Relaxed structures: Nb

A uniaxial stress strained pure Nb along [1-100]. Positive strain is tensile. The atoms and the rest of the lattice relaxed, so that the only stress is the imposed one.

Nb (P6/mmm), relaxed in WC (GPAW):
{"group": "P6/mmm", "cell": {"a": 4.836, "c": 2.647}, "sites": [["Nb", "1a", 0, 0, 0], ["Nb", "2d", "1/3", "2/3", 0.5]]}

Nb (P6/mmm), relaxed in r2SCAN+rVV10 (VASP):
{"group": "P6/mmm", "cell": {"a": 4.895, "c": 2.681}, "sites": [["Nb", "1a", 0, 0, 0], ["Nb", "2d", "1/3", "2/3", 0.5]]}

Nb (P6/mmm), relaxed in rMS-RPBEl (VASP):
{"group": "P6/mmm", "cell": {"a": 4.862, "c": 2.668}, "sites": [["Nb", "1a", 0, 0, 0], ["Nb", "2d", "1/3", "2/3", 0.5]]}

Nb (P6/mmm), relaxed in HSEsol (our DFT code):
{"group": "P6/mmm", "cell": {"a": 4.837, "c": 2.64}, "sites": [["Nb", "1a", 0, 0, 0], ["Nb", "2d", "1/3", "2/3", 0.5]]}

Nb (P6/mmm), -1.5% uniaxial strain along [1-100], relaxed in r2SCAN (our DFT code):
{"group": "Cmmm", "cell": {"a": 4.92, "b": 8.334, "c": 2.671}, "sites": [["Nb", "2a", 0, 0, 0], ["Nb", "4j", 0, 0.3332, 0.5]]}

Nb (P6/mmm), -1.5% uniaxial strain along [1-100], relaxed in PBEsol (our DFT code):
{"group": "Cmmm", "cell": {"a": 4.873, "b": 8.245, "c": 2.651}, "sites": [["Nb", "2a", 0, 0, 0], ["Nb", "4j", 0, 0.3332, 0.5]]}

Nb (P6/mmm), -1.5% uniaxial strain along [1-100], relaxed in WC (GPAW):
{"group": "Cmmm", "cell": {"a": 4.875, "b": 8.25, "c": 2.652}, "sites": [["Nb", "2a", 0, 0, 0], ["Nb", "4j", 0, 0.3332, 0.5]]}

Nb (P6/mmm), -1.5% uniaxial strain along [1-100], relaxed in r2SCAN+rVV10 (VASP):
{"group": "Cmmm", "cell": {"a": 4.931, "b": 8.351, "c": 2.687}, "sites": [["Nb", "2a", 0, 0, 0], ["Nb", "4j", 0, 0.3331, 0.5]]}

Nb (P6/mmm), -1.5% uniaxial strain along [1-100], relaxed in rMS-RPBEl (VASP):
{"group": "Cmmm", "cell": {"a": 4.901, "b": 8.295, "c": 2.673}, "sites": [["Nb", "2a", 0, 0, 0], ["Nb", "4j", 0, 0.3332, 0.5]]}

Nb (P6/mmm), -1.5% uniaxial strain along [1-100], relaxed in HSE06 (our DFT code):
{"group": "Cmmm", "cell": {"a": 4.903, "b": 8.316, "c": 2.665}, "sites": [["Nb", "2a", 0, 0, 0], ["Nb", "4j", 0, 0.3331, 0.5]]}

Nb (P6/mmm), -1.5% uniaxial strain along [1-100], relaxed in HSEsol (our DFT code):
{"group": "Cmmm", "cell": {"a": 4.867, "b": 8.253, "c": 2.646}, "sites": [["Nb", "2a", 0, 0, 0], ["Nb", "4j", 0, 0.3332, 0.5]]}

Nb (P6/mmm), +1.5% uniaxial strain along [1-100], relaxed in r2SCAN (our DFT code):
{"group": "Cmmm", "cell": {"a": 4.849, "b": 8.588, "c": 2.661}, "sites": [["Nb", "2a", 0, 0, 0], ["Nb", "4j", 0, 0.3334, 0.5]]}

Nb (P6/mmm), +1.5% uniaxial strain along [1-100], relaxed in PBEsol (our DFT code):
{"group": "Cmmm", "cell": {"a": 4.793, "b": 8.496, "c": 2.642}, "sites": [["Nb", "2a", 0, 0, 0], ["Nb", "4j", 0, 0.3334, 0.5]]}

Nb (P6/mmm), +1.5% uniaxial strain along [1-100], relaxed in WC (GPAW):
{"group": "Cmmm", "cell": {"a": 4.796, "b": 8.501, "c": 2.643}, "sites": [["Nb", "2a", 0, 0, 0], ["Nb", "4j", 0, 0.3334, 0.5]]}

Nb (P6/mmm), +1.5% uniaxial strain along [1-100], relaxed in r2SCAN+rVV10 (VASP):
{"group": "Cmmm", "cell": {"a": 4.858, "b": 8.606, "c": 2.677}, "sites": [["Nb", "2a", 0, 0, 0], ["Nb", "4j", 0, 0.3335, 0.5]]}

Nb (P6/mmm), +1.5% uniaxial strain along [1-100], relaxed in rMS-RPBEl (VASP):
{"group": "Cmmm", "cell": {"a": 4.822, "b": 8.548, "c": 2.665}, "sites": [["Nb", "2a", 0, 0, 0], ["Nb", "4j", 0, 0.3335, 0.5]]}

Nb (P6/mmm), +1.5% uniaxial strain along [1-100], relaxed in HSE06 (our DFT code):
{"group": "Cmmm", "cell": {"a": 4.842, "b": 8.569, "c": 2.654}, "sites": [["Nb", "2a", 0, 0, 0], ["Nb", "4j", 0, 0.3333, 0.5]]}

Nb (P6/mmm), +1.5% uniaxial strain along [1-100], relaxed in HSEsol (our DFT code):
{"group": "Cmmm", "cell": {"a": 4.801, "b": 8.504, "c": 2.636}, "sites": [["Nb", "2a", 0, 0, 0], ["Nb", "4j", 0, 0.3333, 0.5]]}

Nb (P6/mmm), +3% uniaxial strain along [1-100], relaxed in r2SCAN (our DFT code):
{"group": "Cmmm", "cell": {"a": 4.811, "b": 8.715, "c": 2.658}, "sites": [["Nb", "2a", 0, 0, 0], ["Nb", "4j", 0, 0.3335, 0.5]]}

Nb (P6/mmm), +3% uniaxial strain along [1-100], relaxed in PBEsol (our DFT code):
{"group": "Cmmm", "cell": {"a": 4.755, "b": 8.622, "c": 2.639}, "sites": [["Nb", "2a", 0, 0, 0], ["Nb", "4j", 0, 0.3335, 0.5]]}

Nb (P6/mmm), +3% uniaxial strain along [1-100], relaxed in WC (GPAW):
{"group": "Cmmm", "cell": {"a": 4.758, "b": 8.627, "c": 2.64}, "sites": [["Nb", "2a", 0, 0, 0], ["Nb", "4j", 0, 0.3335, 0.5]]}

Nb (P6/mmm), +3% uniaxial strain along [1-100], relaxed in r2SCAN+rVV10 (VASP):
{"group": "Cmmm", "cell": {"a": 4.819, "b": 8.733, "c": 2.674}, "sites": [["Nb", "2a", 0, 0, 0], ["Nb", "4j", 0, 0.3336, 0.5]]}

Nb (P6/mmm), +3% uniaxial strain along [1-100], relaxed in rMS-RPBEl (VASP):
{"group": "Cmmm", "cell": {"a": 4.781, "b": 8.674, "c": 2.662}, "sites": [["Nb", "2a", 0, 0, 0], ["Nb", "4j", 0, 0.3335, 0.5]]}

Nb (P6/mmm), +3% uniaxial strain along [1-100], relaxed in HSE06 (our DFT code):
{"group": "Cmmm", "cell": {"a": 4.804, "b": 8.696, "c": 2.651}, "sites": [["Nb", "2a", 0, 0, 0], ["Nb", "4j", 0, 0.3333, 0.5]]}

Nb (P6/mmm), +3% uniaxial strain along [1-100], relaxed in HSEsol (our DFT code):
{"group": "Cmmm", "cell": {"a": 4.765, "b": 8.63, "c": 2.633}, "sites": [["Nb", "2a", 0, 0, 0], ["Nb", "4j", 0, 0.3333, 0.5]]}

Nb (P6/mmm), +3% uniaxial strain along [1-100], relaxed in LDA (SIESTA):
{"group": "Cmmm", "cell": {"a": 4.727, "b": 8.572, "c": 2.627}, "sites": [["Nb", "2a", 0, 0, 0], ["Nb", "4j", 0, 0.3335, 0.5]]}

Nb (P6/mmm), +3% uniaxial strain along [1-100], other dimensions held, relaxed in r2SCAN (our DFT code):
{"group": "Cmmm", "cell": {"a": 4.885, "b": 8.715, "c": 2.665}, "sites": [["Nb", "2a", 0, 0, 0], ["Nb", "4j", 0, 0.3334, 0.5]]}

Nb (P6/mmm), +3% uniaxial strain along [1-100], other dimensions held, relaxed in PBEsol (our DFT code):
{"group": "Cmmm", "cell": {"a": 4.833, "b": 8.622, "c": 2.646}, "sites": [["Nb", "2a", 0, 0, 0], ["Nb", "4j", 0, 0.3334, 0.5]]}

Nb (P6/mmm), +3% uniaxial strain along [1-100], other dimensions held, relaxed in WC (GPAW):
{"group": "Cmmm", "cell": {"a": 4.836, "b": 8.627, "c": 2.647}, "sites": [["Nb", "2a", 0, 0, 0], ["Nb", "4j", 0, 0.3335, 0.5]]}

Nb (P6/mmm), +3% uniaxial strain along [1-100], other dimensions held, relaxed in r2SCAN+rVV10 (VASP):
{"group": "Cmmm", "cell": {"a": 4.895, "b": 8.733, "c": 2.681}, "sites": [["Nb", "2a", 0, 0, 0], ["Nb", "4j", 0, 0.3335, 0.5]]}

Nb (P6/mmm), +3% uniaxial strain along [1-100], other dimensions held, relaxed in rMS-RPBEl (VASP):
{"group": "Cmmm", "cell": {"a": 4.862, "b": 8.674, "c": 2.668}, "sites": [["Nb", "2a", 0, 0, 0], ["Nb", "4j", 0, 0.3335, 0.5]]}

Nb (P6/mmm), +3% uniaxial strain along [1-100], other dimensions held, relaxed in HSE06 (our DFT code):
{"group": "Cmmm", "cell": {"a": 4.874, "b": 8.696, "c": 2.659}, "sites": [["Nb", "2a", 0, 0, 0], ["Nb", "4j", 0, 0.3333, 0.5]]}

Nb (P6/mmm), +3% uniaxial strain along [1-100], other dimensions held, relaxed in HSEsol (our DFT code):
{"group": "Cmmm", "cell": {"a": 4.837, "b": 8.63, "c": 2.64}, "sites": [["Nb", "2a", 0, 0, 0], ["Nb", "4j", 0, 0.3333, 0.5]]}
